Orthorhombic Hf2SiRuN4 from first principles

Hf2SiRuN4 was modelled from Hf2TiRuN4 (Pmmm; itself made from HfTiN2 by substitution) by replacing Ti by Si.

PBE: plane-wave DFT (VASP), gave the structure
PET-OMat-S: machine-learned potential, relaxed for itself
SCAN: meta-GGA DFT (VASP), relaxed for itself

Computing times, on virtual CPUs of a shared server
Method | k-points | Work | Runs | Total CPU time
PBE (VASP) | 12×9×6 | 5 cells of 8 atoms, relaxed | 31 | 2.7 h
SCAN (VASP) | 12×9×6 | 5 cells of 8 atoms, relaxed | 20 | 4.7 h
PET-OMat-S | n/a | 5 cells of 8 atoms, relaxed, some with phonons and elastic constants | 88 | 0.5 min
This crystal was computed as one of a series. A total includes any relaxation, mostly from another method's geometry, and further runs for band edges, spin states, other properties or references, whose cells and meshes can differ.

A machine-learned potential finds that this structure, once disturbed, distorts and gains at least 209 meV per atom. The density of states is a broadened average over interpolated bands, and can be 20% or more from the value at the Fermi level itself. Bulk Hf2SiRuN4 was computed with parallel spins. At its relaxed geometry under PBE, the lower of two antiparallel starts ends within 15 meV per magnetic atom, so the true order is left open.

Formation energy (eV/atom): PBE gives −0.779, PET-OMat-S gives −0.826
Spin moment per atom (μB): PBE gives 0.09, SCAN gives 0.18
Volume per atom (Å³): PBE gives 10.68, PET-OMat-S gives 10.69
Density of states at E_F (states/eV per atom): PBE gives 0.41, SCAN gives 0.18

It has no band gap in PBE, and the states at the Fermi level are mainly Ru d.

At 0 K, PET-OMat-S finds it unstable, with imaginary vibration at the zone centre (down to 295i cm⁻¹).

The crystal is orthorhombic, Pmmm (No. 47), with a = 3.006 Å, b = 4.294 Å, c = 6.619 Å. Its sites are N 2r (0, 1/2, 0.317), 1b (1/2, 0, 0), 1d (1/2, 0, 1/2); Si 1h (1/2, 1/2, 1/2); Ru 1f (1/2, 1/2, 0); Hf 2q (0, 0, 0.239).